Relaxed structures: BaSc2SnO6

Hydrostatic pressure was applied to BaSc2SnO6. The atoms and the lattice relaxed at each pressure.

BaSc2SnO6 (R32), at 4 GPa, relaxed in PBEsol (VASP):
{"group": "R32", "cell": {"a": 5.629, "c": 14.069}, "sites": [["Ba", "3a", 0, 0, 0], ["O", "9d", 0, 0.4446, 0], ["O", "9e", 0, 0.6467, 0.5], ["Sc", "6c", 0, 0, 0.2547], ["Sn", "3b", 0, 0, 0.5]]}

BaSc2SnO6 (R32), at 8 GPa, relaxed in PBEsol (VASP):
{"group": "R32", "cell": {"a": 5.594, "c": 13.871}, "sites": [["Ba", "3a", 0, 0, 0], ["O", "9d", 0, 0.4443, 0], ["O", "9e", 0, 0.6454, 0.5], ["Sc", "6c", 0, 0, 0.2537], ["Sn", "3b", 0, 0, 0.5]]}

BaSc2SnO6 (R32), at 12 GPa, relaxed in PBEsol (VASP):
{"group": "R32", "cell": {"a": 5.563, "c": 13.697}, "sites": [["Ba", "3a", 0, 0, 0], ["O", "9d", 0, 0.444, 0], ["O", "9e", 0, 0.6444, 0.5], ["Sc", "6c", 0, 0, 0.2528], ["Sn", "3b", 0, 0, 0.5]]}

BaSc2SnO6 (R32), at 16 GPa, relaxed in PBEsol (VASP):
{"group": "R32", "cell": {"a": 5.535, "c": 13.542}, "sites": [["Ba", "3a", 0, 0, 0], ["O", "9d", 0, 0.4437, 0], ["O", "9e", 0, 0.6437, 0.5], ["Sc", "6c", 0, 0, 0.2521], ["Sn", "3b", 0, 0, 0.5]]}
